Relaxed structures: SrSb2O6

In SrSb2O6, a fraction x of the Sb atoms was replaced by Nb. Every composition used one cell of 9 atoms with 2 of these sites, and the atoms and the lattice relaxed.

SrSb2O6 (P-31m), relaxed in r2SCAN (VASP):
{"group": "P-31m", "cell": {"a": 5.292, "c": 5.401}, "sites": [["O", "6k", 0, 0.3772, 0.2949], ["Sb", "2d", "1/3", "2/3", 0.5], ["Sr", "1a", 0, 0, 0]]}

SrSb2O6 (P-31m), relaxed in WC (GPAW):
{"group": "P-31m", "cell": {"a": 5.288, "c": 5.381}, "sites": [["O", "6k", 0, 0.3767, 0.2932], ["Sb", "2d", "1/3", "2/3", 0.5], ["Sr", "1a", 0, 0, 0]]}

SrNbSbO6 (P312), relaxed in PBEsol (Quantum ESPRESSO):
{"group": "P312", "cell": {"a": 5.333, "c": 5.289}, "sites": [["Nb", "1d", "1/3", "2/3", 0.5], ["O", "6l", 0.001, 0.381, 0.2911], ["Sb", "1f", "2/3", "1/3", 0.5], ["Sr", "1a", 0, 0, 0]]}

SrNbSbO6 (P312), relaxed in WC (GPAW):
{"group": "P312", "cell": {"a": 5.316, "c": 5.3}, "sites": [["Nb", "1d", "1/3", "2/3", 0.5], ["O", "6l", 0.0001, 0.3813, 0.2924], ["Sb", "1f", "2/3", "1/3", 0.5], ["Sr", "1a", 0, 0, 0]]}

SrNb2O6 (P-31m), unstable to distortion according to a learned potential, relaxed in r2SCAN (VASP):
{"group": "P-31m", "cell": {"a": 5.317, "c": 5.301}, "sites": [["Nb", "2d", "1/3", "2/3", 0.5], ["O", "6k", 0, 0.382, 0.2931], ["Sr", "1a", 0, 0, 0]]}
